Relaxed structures: Cu2CoSn

In Cu2CoSn, every Co atom was replaced by Pd, Ag or Au. Each began in the structure of Cu2CoSn, and the atoms and the lattice relaxed within its symmetry.

Cu2CoSn (Fm-3m), spin-polarized, unstable to distortion according to a learned potential, relaxed in WC (SIESTA):
{"group": "Fm-3m", "cell": {"a": 5.977}, "sites": [["Co", "4b", 0, 0, 0.5], ["Cu", "8c", 0.25, 0.25, 0.25], ["Sn", "4a", 0, 0, 0]]}

Cu2PdSn (Fm-3m), unstable to distortion according to a learned potential, relaxed in WC (SIESTA):
{"group": "Fm-3m", "cell": {"a": 6.16}, "sites": [["Cu", "8c", 0.25, 0.25, 0.25], ["Pd", "4b", 0, 0, 0.5], ["Sn", "4a", 0, 0, 0]]}

Cu2AgSn (Fm-3m), unstable to distortion according to a learned potential, relaxed in WC (SIESTA):
{"group": "Fm-3m", "cell": {"a": 6.267}, "sites": [["Ag", "4b", 0, 0, 0.5], ["Cu", "8c", 0.25, 0.25, 0.25], ["Sn", "4a", 0, 0, 0]]}

Cu2AuSn (Fm-3m), unstable to distortion according to a learned potential, relaxed in WC (SIESTA):
{"group": "Fm-3m", "cell": {"a": 6.284}, "sites": [["Au", "4b", 0, 0, 0.5], ["Cu", "8c", 0.25, 0.25, 0.25], ["Sn", "4a", 0, 0, 0]]}

Cu2AuSn (Fm-3m), held on the lattice of Cu2CoSn, relaxed in r2SCAN (VASP) (doubtful):
{"group": "Fm-3m", "cell": {"a": 6.023}, "sites": [["Au", "4b", 0, 0, 0.5], ["Cu", "8c", 0.25, 0.25, 0.25], ["Sn", "4a", 0, 0, 0]]}

Cu2AuSn (Fm-3m), held on the lattice of Cu2CoSn, relaxed in PBEsol (VASP):
{"group": "Fm-3m", "cell": {"a": 5.966}, "sites": [["Au", "4b", 0, 0, 0.5], ["Cu", "8c", 0.25, 0.25, 0.25], ["Sn", "4a", 0, 0, 0]]}

Cu2AuSn (Fm-3m), held on the lattice of Cu2CoSn, relaxed in WC (SIESTA):
{"group": "Fm-3m", "cell": {"a": 5.977}, "sites": [["Au", "4b", 0, 0, 0.5], ["Cu", "8c", 0.25, 0.25, 0.25], ["Sn", "4a", 0, 0, 0]]}
